Relaxed structures: CsBeBr3

In CsBeBr3, a fraction x of the Cs atoms was replaced by K. Every composition used one cell of 10 atoms with 2 of these sites, and the atoms and the lattice relaxed.

CsBeBr3 (Cmc21), relaxed in HSE06 (our DFT code):
{"group": "Cmc2_1", "cell": {"a": 7.594, "b": 15.284, "c": 6.281}, "sites": [["Be", "4a", 0, 0.4279, 0.584], ["Br", "4a", 0, 0.438, 0.948], ["Br", "8b", 0.2377, 0.3601, 0.5028], ["Cs", "4a", 0, 0.1463, 0.4986]]}

CsBeBr3 (Cmc21), relaxed in LDA (Quantum ESPRESSO) (doubtful: it relaxed to a cell whose proportions differ from the given one's by over 8%):
{"group": "Cmc2_1", "cell": {"a": 7.249, "b": 13.059, "c": 6.061}, "sites": [["Be", "4a", 0, 0.4261, 0.5936], ["Br", "4a", 0, 0.417, 0.9649], ["Br", "8b", 0.2499, 0.1454, 0.9935], ["Cs", "4a", 0, 0.1206, 0.4907]]}

CsBeBr3 (Cmc21), relaxed in LAK (VASP) (doubtful: it relaxed to a cell whose proportions differ from the given one's by over 8%):
{"group": "Cmc2_1", "cell": {"a": 7.502, "b": 13.873, "c": 6.303}, "sites": [["Be", "4a", 0, 0.4259, 0.5872], ["Br", "4a", 0, 0.4243, 0.957], ["Br", "8b", 0.2452, 0.356, 0.4979], ["Cs", "4a", 0, 0.1247, 0.4961]]}

CsBeBr3 (Cmc21), relaxed in MS1 (VASP):
{"group": "Cmc2_1", "cell": {"a": 7.627, "b": 15.15, "c": 6.327}, "sites": [["Be", "4a", 0, 0.428, 0.5839], ["Br", "4a", 0, 0.4365, 0.948], ["Br", "8b", 0.2378, 0.3601, 0.5026], ["Cs", "4a", 0, 0.1424, 0.4992]]}

CsKBe2Br6 (Cm), relaxed in PBEsol (our DFT code):
{"group": "Cm", "cell": {"a": 14.106, "b": 7.326, "c": 6.078, "beta": 90.3}, "sites": [["Be", "2a", 0.0766, 0.5, 0.0911], ["Be", "2a", 0.4275, 0, 0.5905], ["Br", "2a", 0.0744, 0.5, 0.4632], ["Br", "2a", 0.4301, 0, 0.963], ["Br", "4b", 0.1495, 0.2557, 0.9982], ["Br", "4b", 0.3588, 0.2502, 0.4987], ["Cs", "2a", 0.1307, 0, 0.4952], ["K", "2a", 0.3442, 0.5, 0.9755]]}

CsKBe2Br6 (Cm), relaxed in LDA (Quantum ESPRESSO) (doubtful: it relaxed to a cell whose proportions differ from the given one's by over 8%):
{"group": "Cm", "cell": {"a": 13.05, "b": 7.145, "c": 5.95, "beta": 90.48}, "sites": [["Be", "2a", 0.0774, 0.5, 0.0955], ["Be", "2a", 0.427, 0, 0.5939], ["Br", "2a", 0.0847, 0.5, 0.4709], ["Br", "2a", 0.4196, 0, 0.9695], ["Br", "4b", 0.1518, 0.2499, 0.9938], ["Br", "4b", 0.3566, 0.2564, 0.4936], ["Cs", "2a", 0.1186, 0, 0.4912], ["K", "2a", 0.3559, 0.5, 0.9767]]}

CsKBe2Br6 (Cm), relaxed in LAK (VASP):
{"group": "Cm", "cell": {"a": 13.817, "b": 7.389, "c": 6.174, "beta": 90.47}, "sites": [["Be", "2a", 0.0782, 0.5, 0.0911], ["Be", "2a", 0.4265, 0, 0.5894], ["Br", "2a", 0.0779, 0.5, 0.4635], ["Br", "2a", 0.427, 0, 0.9628], ["Br", "4b", 0.1515, 0.2551, 0.9984], ["Br", "4b", 0.3577, 0.2515, 0.4977], ["Cs", "2a", 0.1209, 0, 0.4964], ["K", "2a", 0.3512, 0.5, 0.977]]}

CsKBe2Br6 (Cm), relaxed in MS1 (VASP):
{"group": "Cm", "cell": {"a": 14.808, "b": 7.502, "c": 6.214, "beta": 90.15}, "sites": [["Be", "2a", 0.0762, 0.5, 0.0872], ["Be", "2a", 0.4279, 0, 0.5873], ["Br", "2a", 0.0676, 0.5, 0.4543], ["Br", "2a", 0.437, 0, 0.9552], ["Br", "4b", 0.1481, 0.2615, 0.0021], ["Br", "4b", 0.3605, 0.2448, 0.504], ["Cs", "2a", 0.1344, 0, 0.4994], ["K", "2a", 0.3396, 0.5, 0.9767]]}

KBeBr3 (Cmc21), relaxed in HSE06 (our DFT code):
{"group": "Cmc2_1", "cell": {"a": 7.307, "b": 14.803, "c": 6.031}, "sites": [["Be", "4a", 0, 0.4246, 0.5879], ["Br", "4a", 0, 0.435, 0.9607], ["Br", "8b", 0.2463, 0.354, 0.501], ["K", "4a", 0, 0.1608, 0.4857]]}

KBeBr3 (Cmc21), relaxed in PBEsol (our DFT code):
{"group": "Cmc2_1", "cell": {"a": 7.187, "b": 14.127, "c": 5.944}, "sites": [["Be", "4a", 0, 0.4244, 0.5903], ["Br", "4a", 0, 0.4282, 0.9678], ["Br", "8b", 0.2486, 0.1473, 0.997], ["K", "4a", 0, 0.1549, 0.4841]]}

KBeBr3 (Cmc21), relaxed in r2SCAN (our DFT code):
{"group": "Cmc2_1", "cell": {"a": 7.262, "b": 14.101, "c": 6.026}, "sites": [["Be", "4a", 0, 0.4242, 0.59], ["Br", "4a", 0, 0.4275, 0.966], ["Br", "8b", 0.2497, 0.147, 0.9975], ["K", "4a", 0, 0.1518, 0.4853]]}

KBeBr3 (Cmc21), relaxed in MS1 (VASP):
{"group": "Cmc2_1", "cell": {"a": 7.32, "b": 14.717, "c": 6.059}, "sites": [["Be", "4a", 0, 0.4246, 0.5873], ["Br", "4a", 0, 0.434, 0.96], ["Br", "8b", 0.2469, 0.3539, 0.5006], ["K", "4a", 0, 0.158, 0.4878]]}
